Orthorhombic ScInTe2H2 from first principles

This crystal was derived from YGaSe2H2 (Pmm2; itself made from YSeH by substitution) by replacing Se by Te, then replacing Y by Sc, then replacing Ga by In.

Method
Structure relaxed by PBEsol in the program GPAW. Relaxed separately: the machine-learned potential SevenNet-l3i5.

Computing times, on virtual CPUs of a shared server
Method | k-points | One run
PBEsol (GPAW) | 10×9×5 | 2.1 min on 2 CPUs
SevenNet-l3i5 | n/a | under 1 s on 1 CPU
One run is the wall time to compute the 6-atom cell from scratch, at fixed geometry with those k-points, plus any analysis of its bands, orbitals and charges, which differs between methods.

A machine-learned potential finds that this structure, once disturbed, distorts and gains at least 24 meV per atom. The density of states is a broadened average over interpolated bands, and can be 20% or more from the value at the Fermi level itself. A review of the runs doubts the density of states, as the k-mesh, or the interpolation on it, may be too coarse.

Structure
data_ScInTe2H2
_symmetry_space_group_name_H-M 'Pmm2'
_symmetry_Int_Tables_number 25
_cell_length_a 3.498
_cell_length_b 4.001
_cell_length_c 8.017
_cell_angle_alpha 90
_cell_angle_beta 90
_cell_angle_gamma 90
loop_
_atom_site_label
_atom_site_fract_x
_atom_site_fract_y
_atom_site_fract_z
H1 0 0 0.6382
H2 0.5 0 0.127
In1 0 0 0.0293
Te1 0.5 0.5 0.8121
Te2 0 0.5 0.3575
Sc1 0.5 0 0.5359

Properties
Formation energy (eV/atom): PBEsol gives −0.374, SevenNet-l3i5 gives −0.385
Volume per atom (Å³): PBEsol gives 18.70, SevenNet-l3i5 gives 19.88
Bulk modulus (GPa): SevenNet-l3i5 gives 49
Density of states at E_F (states/eV per atom): PBEsol gives 0.22

It has no band gap in PBEsol, and the states at the Fermi level are mainly Te p and Sc d.

Stability
At 0 K, SevenNet-l3i5 finds no imaginary vibration in a supercell of 24 atoms.